Orthorhombic YInS3 from first principles

This crystal was derived from ScInS3 (Cmc21) by replacing Sc by Y.

Structure relaxed by r2SCAN+D3(BJ) in the program VASP. Also run on that structure: the hybrid HSE06+D3(BJ) (VASP). Relaxed separately: rev-vdW-DF2 (VASP).

Computing times, on virtual CPUs of a shared AMD EPYC server
Method | k-points | One run
r2SCAN+D3(BJ) (VASP) | 7×4×7 | 5 min on 2 CPUs
rev-vdW-DF2 (VASP) | 7×4×7 | 2.1 min on 4 CPUs
r2SCAN (VASP) | 7×4×7 | 10 min on 2 CPUs
HSE06+D3(BJ) (VASP) | 4×3×4 | 15 min on 16 CPUs
One run is the wall time to compute the 10-atom cell from scratch, at fixed geometry with those k-points, plus any analysis of its bands, orbitals and charges, which differs between methods. Semilocal runs correct the energies, forces and stresses of HSE06+D3(BJ) (VASP) for a coarse k-mesh, and a single run's time leaves them out.

The formation energy's elemental references include the S8 molecule. Optical values are for the mean permittivity over polarisations, from direct transitions, broadened by 0.1 eV or more, and lack excitons, local fields and phonons. They have a k-mesh of their own (10×6×10), which can leave them a few per cent off. For HSE06+D3(BJ) they come from the transitions of r2SCAN+D3(BJ), all moved by the difference between the direct gaps, which can jump by a few tenths of an eV where that gap changes its k-point or its bands. The onset of absorption is not the band gap. In tests on known crystals, it was typically 23% too low in PBEsol and 8% too low in r2SCAN, but 9% too high with the hybrid HSE06. In tests on transparent crystals, the index at 589 nm was typically 11% too high in PBEsol and 6% too high in r2SCAN, and 3 or 4% off with the hybrid HSE06. The HSE06+D3(BJ) k-mesh is coarse, which can put its gap about 0.05 eV off.

The crystal is orthorhombic (Cmc21). Its primitive cell in fractional coordinates:
a, b, c = 4.028, 6.52, 10 Å; α, β, γ = 90°, 78.38°, 90°
S 0.0571 0.2356 0.8858
S 0.9429 0.7356 0.1142
S 0.2806 0.7527 0.4388
S 0.7194 0.2527 0.5612
S 0.3943 0.198 0.2115
S 0.6057 0.698 0.7885
Y 0.1683 0.5025 0.6634
Y 0.8317 0.0025 0.3366
In 0.396 0.5666 0.208
In 0.604 0.0666 0.792

Y has 6 S at 2.68 to 2.79 Å; In has 4 S at 2.40 to 2.57 Å.

Property | r2SCAN+D3(BJ) | HSE06+D3(BJ) | rev-vdW-DF2
Band gap (eV) | 2.29 | 2.88 | 1.70
Formation energy (eV/atom) | −1.623 | n/a | −1.428
Volume per atom (Å³) | 25.73 | n/a | 25.77
Onset of strong absorption (10 per μm), in eV | 3.37 | 3.86 | 2.77
Reflectance at 589 nm (%) | 19.8 | 17.5 | 24.9
Refractive index at 589 nm | 2.60 | 2.44 | 2.99

In r2SCAN+D3(BJ) the gap is direct; the valence edge is mainly S p; the conduction edge is mainly In s and Y d.

At 0 K, the machine-learned potential PET-OMAD-S+D3(BJ) finds no imaginary vibration in a supercell of 80 atoms.